Relaxed structures: W2S3Se

One point defect at a time was put into W2S3Se: Se-on-W antisite (next to 6 S); O interstitial. The perfect cell has 24 atoms. Its lattice was held, and the atoms relaxed.

A neutral Se-on-W antisite (next to 6 S) in W2S3Se (P3m1), 24-atom cell, relaxed in PBE+D3(BJ) (GPAW):
24
Lattice="6.3668 0 0 -3.1834 5.5138 0 0 0 12.2964" pbc="T T T"
S 1.591 2.732 1.426
S 4.771 2.732 1.426
S -0.003 5.492 1.429
S 3.181 5.489 1.428
W 1.588 0.896 2.98
W 4.774 0.896 2.98
W -0.003 3.649 2.979
W 3.181 3.651 2.981
Se 1.589 2.733 4.715
Se 4.772 2.733 4.715
Se -0.003 5.49 4.71
Se 3.181 5.489 4.714
S 1.692 0.904 7.638
S 4.669 0.904 7.638
S -0.003 3.637 7.696
S 3.181 3.633 7.692
W 1.653 2.73 9.246
W 4.708 2.73 9.246
Se -0.003 0.562 9.268
W -0.003 5.464 9.25
S -0.003 3.636 10.799
S 3.181 3.64 10.789
S 1.697 0.911 10.869
S 4.664 0.911 10.869
